Crystal record: GaAl6PAs6 (Imm2)

The starting structure is that of AlAs (F-43m), with 1/7 of the Al replaced by Ga and 1/7 of the As replaced by P in one ordered arrangement.

The geometry is from PBE (VASP, 520 eV cutoff) under symmetry constraints. Single-point runs followed with LAK (VASP). Values from the machine-learned potential PET-OMAD-S+D3(BJ) follow a separate relaxation.

Computing times, on virtual CPUs of a shared server
Method | k-points | One run
PBE (VASP) | 6×6×6 | 3.3 min on 2 CPUs
LAK (VASP) | 6×6×6 | 16 min on 6 CPUs
PET-OMAD-S+D3(BJ) | n/a | under 1 s on 1 CPU
One run is the wall time to compute the 14-atom cell from scratch, at fixed geometry with those k-points, plus any analysis of its bands, orbitals and charges, which differs between methods.

The formation energy's elemental references include orthorhombic P.

data_GaAl6PAs6
_symmetry_space_group_name_H-M 'Imm2'
_symmetry_Int_Tables_number 44
_cell_length_a 4.036
_cell_length_b 4.036
_cell_length_c 39.84
_cell_angle_alpha 90
_cell_angle_beta 90
_cell_angle_gamma 90
loop_
_atom_site_label
_atom_site_fract_x
_atom_site_fract_y
_atom_site_fract_z
Al1 0 0 0.9976
Al2 0 0 0.5697
Al3 0 0 0.7144
Al4 0 0 0.2866
Al5 0 0 0.8588
Al6 0 0 0.4309
P1 0 0.5 0.4642
Ga1 0 0 0.142
As1 0 0.5 0.0337
As2 0.5 0 0.1057
As3 0 0.5 0.1784
As4 0.5 0 0.2505
As5 0 0.5 0.3227
As6 0.5 0 0.3948

Ga has 4 As at 2.48 Å.

At 0 K, PET-OMAD-S+D3(BJ) finds no imaginary vibration in a supercell of 56 atoms.

Property | Method and value
Band gap (eV) | PBE gives 1.41, LAK gives 2.09
Formation energy (eV/atom) | PBE gives −0.483, PET-OMAD-S+D3(BJ) gives −0.363
Volume per atom (Å³) | PBE gives 23.17, PET-OMAD-S+D3(BJ) gives 21.87
Bulk modulus (GPa) | PET-OMAD-S+D3(BJ) gives 74
Harmonic-mean hole mass (m_e) | PBE gives 0.25

In PBE the gap is nearly direct; the valence edge is mainly As p.